Relaxed structures: ZnCdHg2SeTe3

In ZnCdHg2SeTe3, every Cd atom was replaced by Mg or Pb. Each began in the structure of ZnCdHg2SeTe3, and the atoms and the lattice relaxed within its symmetry.

ZnCdHg2SeTe3 (Pmm2), relaxed in rev-vdW-DF2 (VASP):
{"group": "Pmm2", "cell": {"a": 4.485, "b": 9.09, "c": 6.333}, "sites": [["Cd", "1b", 0, 0.5, 0.0096], ["Hg", "2h", 0.5, 0.2299, 0.5099], ["Se", "1c", 0.5, 0, 0.7822], ["Te", "1d", 0.5, 0.5, 0.7395], ["Te", "2g", 0, 0.2317, 0.2351], ["Zn", "1a", 0, 0, 0.9788]]}

ZnCdHg2SeTe3 (Pmm2), relaxed in r2SCAN-L (VASP):
{"group": "Pmm2", "cell": {"a": 4.494, "b": 9.11, "c": 6.342}, "sites": [["Cd", "1b", 0, 0.5, 0.0078], ["Hg", "2h", 0.5, 0.2284, 0.5102], ["Se", "1c", 0.5, 0, 0.7856], ["Te", "1d", 0.5, 0.5, 0.7387], ["Te", "2g", 0, 0.2314, 0.2334], ["Zn", "1a", 0, 0, 0.9809]]}

ZnCdHg2SeTe3 (Pmm2), relaxed in LDA (CP2K):
{"group": "Pmm2", "cell": {"a": 4.404, "b": 8.922, "c": 6.21}, "sites": [["Cd", "1b", 0, 0.5, 0.0096], ["Hg", "2h", 0.5, 0.2288, 0.5108], ["Se", "1c", 0.5, 0, 0.782], ["Te", "1d", 0.5, 0.5, 0.7383], ["Te", "2g", 0, 0.2311, 0.2354], ["Zn", "1a", 0, 0, 0.9777]]}

ZnCdHg2SeTe3 (Pmm2), relaxed in PBEsol+D3 (SIESTA):
{"group": "Pmm2", "cell": {"a": 4.418, "b": 8.935, "c": 6.202}, "sites": [["Cd", "1b", 0, 0.5, 0.0156], ["Hg", "2h", 0.5, 0.2323, 0.5107], ["Se", "1c", 0.5, 0, 0.7771], ["Te", "1d", 0.5, 0.5, 0.7431], ["Te", "2g", 0, 0.2304, 0.2364], ["Zn", "1a", 0, 0, 0.9702]]}

MgZnHg2SeTe3 (Pmm2), relaxed in HSE06 (our DFT code):
{"group": "Pmm2", "cell": {"a": 4.472, "b": 9.03, "c": 6.27}, "sites": [["Hg", "2h", 0.5, 0.2323, 0.509], ["Mg", "1b", 0, 0.5, 0.0063], ["Se", "1c", 0.5, 0, 0.7773], ["Te", "1d", 0.5, 0.5, 0.7478], ["Te", "2g", 0, 0.2353, 0.2351], ["Zn", "1a", 0, 0, 0.9803]]}

MgZnHg2SeTe3 (Pmm2), relaxed in PBEsol (our DFT code):
{"group": "Pmm2", "cell": {"a": 4.438, "b": 8.983, "c": 6.197}, "sites": [["Hg", "2h", 0.5, 0.2305, 0.5099], ["Mg", "1b", 0, 0.5, 0.0067], ["Se", "1c", 0.5, 0, 0.781], ["Te", "1d", 0.5, 0.5, 0.7441], ["Te", "2g", 0, 0.2334, 0.2341], ["Zn", "1a", 0, 0, 0.9802]]}

MgZnHg2SeTe3 (Pmm2), relaxed in r2SCAN (our DFT code):
{"group": "Pmm2", "cell": {"a": 4.467, "b": 9.039, "c": 6.256}, "sites": [["Hg", "2h", 0.5, 0.2304, 0.5096], ["Mg", "1b", 0, 0.5, 0.0053], ["Se", "1c", 0.5, 0, 0.7816], ["Te", "1d", 0.5, 0.5, 0.7463], ["Te", "2g", 0, 0.2346, 0.233], ["Zn", "1a", 0, 0, 0.9814]]}

MgZnHg2SeTe3 (Pmm2), relaxed in rev-vdW-DF2 (VASP):
{"group": "Pmm2", "cell": {"a": 4.488, "b": 9.068, "c": 6.27}, "sites": [["Hg", "2h", 0.5, 0.2311, 0.5095], ["Mg", "1b", 0, 0.5, 0.0058], ["Se", "1c", 0.5, 0, 0.7817], ["Te", "1d", 0.5, 0.5, 0.748], ["Te", "2g", 0, 0.235, 0.2324], ["Zn", "1a", 0, 0, 0.9806]]}

MgZnHg2SeTe3 (Pmm2), relaxed in r2SCAN-L (VASP):
{"group": "Pmm2", "cell": {"a": 4.477, "b": 9.059, "c": 6.296}, "sites": [["Hg", "2h", 0.5, 0.2309, 0.5097], ["Mg", "1b", 0, 0.5, 0.0045], ["Se", "1c", 0.5, 0, 0.7839], ["Te", "1d", 0.5, 0.5, 0.7507], ["Te", "2g", 0, 0.2359, 0.2297], ["Zn", "1a", 0, 0, 0.982]]}

ZnPbHg2SeTe3 (Pmm2), unstable to distortion according to a learned potential, relaxed in PBEsol (our DFT code):
{"group": "Pmm2", "cell": {"a": 4.465, "b": 10.033, "c": 5.902}, "sites": [["Hg", "2h", 0.5, 0.2071, 0.5216], ["Pb", "1b", 0, 0.5, 0.0063], ["Se", "1c", 0.5, 0, 0.8034], ["Te", "1d", 0.5, 0.5, 0.6562], ["Te", "2g", 0, 0.2172, 0.2413], ["Zn", "1a", 0, 0, 0.0084]]}

ZnPbHg2SeTe3 (Pmm2), unstable to distortion according to a learned potential, relaxed in r2SCAN (our DFT code):
{"group": "Pmm2", "cell": {"a": 4.5, "b": 10.247, "c": 5.908}, "sites": [["Hg", "2h", 0.5, 0.2051, 0.5183], ["Pb", "1b", 0, 0.5, 0.014], ["Se", "1c", 0.5, 0, 0.8019], ["Te", "1d", 0.5, 0.5, 0.6639], ["Te", "2g", 0, 0.2154, 0.238], ["Zn", "1a", 0, 0, 0.0078]]}

ZnPbHg2SeTe3 (Pmm2), unstable to distortion according to a learned potential, relaxed in r2SCAN-L (VASP) (doubtful: it relaxed to a cell whose proportions differ from the given one's by over 8%):
{"group": "Pmm2", "cell": {"a": 4.523, "b": 10.396, "c": 5.849}, "sites": [["Hg", "2h", 0.5, 0.2061, 0.5205], ["Pb", "1b", 0, 0.5, 0.016], ["Se", "1c", 0.5, 0, 0.8045], ["Te", "1d", 0.5, 0.5, 0.6625], ["Te", "2g", 0, 0.2163, 0.2321], ["Zn", "1a", 0, 0, 0.0118]]}

ZnPbHg2SeTe3 (Pmm2), held on the lattice of ZnCdHg2SeTe3, relaxed in HSE06 (our DFT code):
{"group": "Pmm2", "cell": {"a": 4.486, "b": 9.048, "c": 6.313}, "sites": [["Hg", "2h", 0.5, 0.2044, 0.5125], ["Pb", "1b", 0, 0.5, 0.9877], ["Se", "1c", 0.5, 0, 0.8079], ["Te", "1d", 0.5, 0.5, 0.6698], ["Te", "2g", 0, 0.2187, 0.2574], ["Zn", "1a", 0, 0, 0.9947]]}

ZnPbHg2SeTe3 (Pmm2), held on the lattice of ZnCdHg2SeTe3, relaxed in PBEsol (our DFT code):
{"group": "Pmm2", "cell": {"a": 4.433, "b": 8.973, "c": 6.254}, "sites": [["Hg", "2h", 0.5, 0.197, 0.5162], ["Pb", "1b", 0, 0.5, 0.9747], ["Se", "1c", 0.5, 0, 0.8208], ["Te", "1d", 0.5, 0.5, 0.6528], ["Te", "2g", 0, 0.2233, 0.2573], ["Zn", "1a", 0, 0, 0.0045]]}

ZnPbHg2SeTe3 (Pmm2), held on the lattice of ZnCdHg2SeTe3, relaxed in r2SCAN (our DFT code):
{"group": "Pmm2", "cell": {"a": 4.477, "b": 9.054, "c": 6.3}, "sites": [["Hg", "2h", 0.5, 0.1992, 0.5145], ["Pb", "1b", 0, 0.5, 0.98], ["Se", "1c", 0.5, 0, 0.8171], ["Te", "1d", 0.5, 0.5, 0.6599], ["Te", "2g", 0, 0.2207, 0.2564], ["Zn", "1a", 0, 0, 0.0011]]}

ZnPbHg2SeTe3 (Pmm2), held on the lattice of ZnCdHg2SeTe3, relaxed in rev-vdW-DF2 (VASP):
{"group": "Pmm2", "cell": {"a": 4.485, "b": 9.09, "c": 6.332}, "sites": [["Hg", "2h", 0.5, 0.196, 0.5166], ["Pb", "1b", 0, 0.5, 0.9723], ["Se", "1c", 0.5, 0, 0.8234], ["Te", "1d", 0.5, 0.5, 0.6512], ["Te", "2g", 0, 0.2246, 0.2562], ["Zn", "1a", 0, 0, 0.0074]]}

ZnPbHg2SeTe3 (Pmm2), held on the lattice of ZnCdHg2SeTe3, relaxed in r2SCAN-L (VASP):
{"group": "Pmm2", "cell": {"a": 4.494, "b": 9.109, "c": 6.342}, "sites": [["Hg", "2h", 0.5, 0.1978, 0.5154], ["Pb", "1b", 0, 0.5, 0.9766], ["Se", "1c", 0.5, 0, 0.8214], ["Te", "1d", 0.5, 0.5, 0.6581], ["Te", "2g", 0, 0.2221, 0.2542], ["Zn", "1a", 0, 0, 0.0047]]}
